Relaxed structures: Hf3CN2

The amount of O in Hf3CN2 was varied, by putting it in place of one N atom (site 1 of 3) in cells of 24 and 12 atoms. In each cell the atoms and the lattice relaxed.

O substituting for N (site 1 of 3) in Hf3CN2 (P2/m), 12.5% O, relaxed in r2SCAN (VASP):
{"group": "C2/m", "cell": {"a": 11.186, "b": 6.444, "c": 9.655, "beta": 125.38}, "sites": [["C", "4i", 0.1685, 0.5, 0.1678], ["C", "4i", 0.1699, 0, 0.1704], ["Hf", "4g", 0, 0.2506, 0], ["Hf", "4i", 0.0842, 0, 0.3322], ["Hf", "4i", 0.087, 0.5, 0.3285], ["Hf", "4i", 0.2491, 0.5, 0.9994], ["Hf", "8j", 0.1731, 0.2446, 0.6723], ["N", "2c", 0, 0, 0.5], ["N", "4f", 0.25, 0.25, 0.5], ["N", "8j", 0.0822, 0.2506, 0.8286], ["O", "2d", 0, 0.5, 0.5]]}

O substituting for N (site 1 of 3) in Hf3CN2 (P2/m), 12.5% O, relaxed in PBEsol (VASP):
{"group": "C2/m", "cell": {"a": 11.124, "b": 6.414, "c": 9.604, "beta": 125.38}, "sites": [["C", "4i", 0.1682, 0.5, 0.1679], ["C", "4i", 0.1695, 0, 0.1699], ["Hf", "4g", 0, 0.2504, 0], ["Hf", "4i", 0.0841, 0, 0.3327], ["Hf", "4i", 0.0866, 0.5, 0.3295], ["Hf", "4i", 0.2493, 0.5, 0.9994], ["Hf", "8j", 0.1719, 0.245, 0.6712], ["N", "2c", 0, 0, 0.5], ["N", "4f", 0.25, 0.25, 0.5], ["N", "8j", 0.0825, 0.2506, 0.8296], ["O", "2d", 0, 0.5, 0.5]]}

O substituting for N (site 1 of 3) in Hf3CN2 (P2/m), 25% O, relaxed in r2SCAN (VASP):
12
Lattice="0 3.2233 0 5.6098 0 0.0036 -0.0051 0 -7.8582" pbc="T T T"
C 3.755 0 -6.534
N 0.909 1.612 -6.494
Hf 1.937 0 -5.264
Hf 4.602 1.612 -5.304
O -0.003 0 -3.929
N 2.802 1.612 -3.927
Hf 3.668 0 -2.591
Hf 1.003 1.612 -2.55
N 4.696 1.612 -1.36
C 1.85 0 -1.321
Hf 0 0 0
Hf 2.805 1.612 0.002

O substituting for N (site 1 of 3) in Hf3CN2 (P2/m), 25% O, relaxed in PBEsol (VASP):
12
Lattice="0 3.2078 0 5.5771 0 0.0028 -0.0039 0 -7.8165" pbc="T T T"
C 3.73 0 -6.499
N 0.909 1.604 -6.47
Hf 4.586 1.604 -5.265
Hf 1.916 0 -5.231
O -0.002 0 -3.908
N 2.787 1.604 -3.907
Hf 3.657 0 -2.583
Hf 0.987 1.604 -2.549
C 1.843 0 -1.314
N 4.664 1.604 -1.344
Hf 0 0 0
Hf 2.789 1.604 0.001
